CdZn3O4 (R-3m)

CdZn3O4 was built from MgZn3O4 (R-3m; itself made from ZnO by substitution) by replacing Mg by Cd.

How was it computed?
VASP relaxed the cell in r2SCAN, with PBE PAW potentials (O, Zn, Cd), a 520 eV cutoff, Gaussian smearing of 0.02 eV. That geometry also served for the hybrid HSE06 (VASP).

Computing times, on virtual CPUs of a shared Intel Xeon server
Method | k-points | One run
r2SCAN (VASP) | 10×10×10 | 4 min on 4 CPUs
SCAN (VASP) | 10×10×10 | 11 min on 2 CPUs
LMBJ (VASP) | 10×10×10 | 6.3 min on 1 CPU
Hartree-Fock (VASP) | 5×5×5 | 15 min on 16 CPUs
HSE06 (VASP) | 5×5×5 | 12 min on 16 CPUs
One run is the wall time to compute the 8-atom cell from scratch, at fixed geometry with those k-points, plus any analysis of its bands, orbitals and charges, which differs between methods.

A mobility here is the drift mobility that phonons alone allow, with no impurities, defects or alloy disorder; a Hall mobility can be 0.6 to 2 times that. It is from the Boltzmann equation at the r2SCAN geometry, with bands fitted to a separate HSE06 run and spin–orbit coupling added. The phonons and couplings are PBEsol's, as the program for them takes no meta-GGA. The phonons are adjusted to match the speeds of sound and zone-centre vibrations of r2SCAN (VASP), and PBEsol's permittivity is lowered by a rule tuned to measured ones. In tests with r2SCAN the mobility was 0.7 to 1.2 times the highest measured one for the purest crystals (Si, Ge, GaAs and InP). Across 33 crystals this ratio was typically 1.3, as it was with PBEsol, and between 0.8 and 5 in four cases out of five. A change of under about 10% can be numerical.

What does the calculation predict?
Method | Band gap (eV) | Formation energy (eV/atom) | Volume per atom (Å³) | Electron mobility at 300 K (mean over directions), in cm²/(V s)
r2SCAN | 0.87 | −1.452 | 10.59 | 431
HSE06 | 1.90 | n/a | n/a | n/a

In r2SCAN the gap is nearly direct; the valence edge is mainly O p and Zn d; the conduction edge is mainly Zn s and O s. Hartree-Fock typically makes a semiconductor's gap 5.9 eV too wide. Hartree-Fock in the program VASP disagrees on the band gap, giving 10.72 eV. rVV10 in the program VASP disagrees on the band gap, giving 0.09 eV.

What is known of its stability?
At 0 K, r2SCAN finds no imaginary vibration at the zone centre.

Where are the atoms?
{"space_group": "R-3m (No. 166, hexagonal axes)", "abc_angstrom": [3.094, 3.094, 30.647], "angles": [90, 90, 120], "sites": [["O", "6c", 0, 0, 0.3822], ["O", "6c", 0, 0, 0.1271], ["Cd", "3a", 0, 0, 0], ["Zn", "6c", 0, 0, 0.2459], ["Zn", "3b", 0, 0, 0.5]]}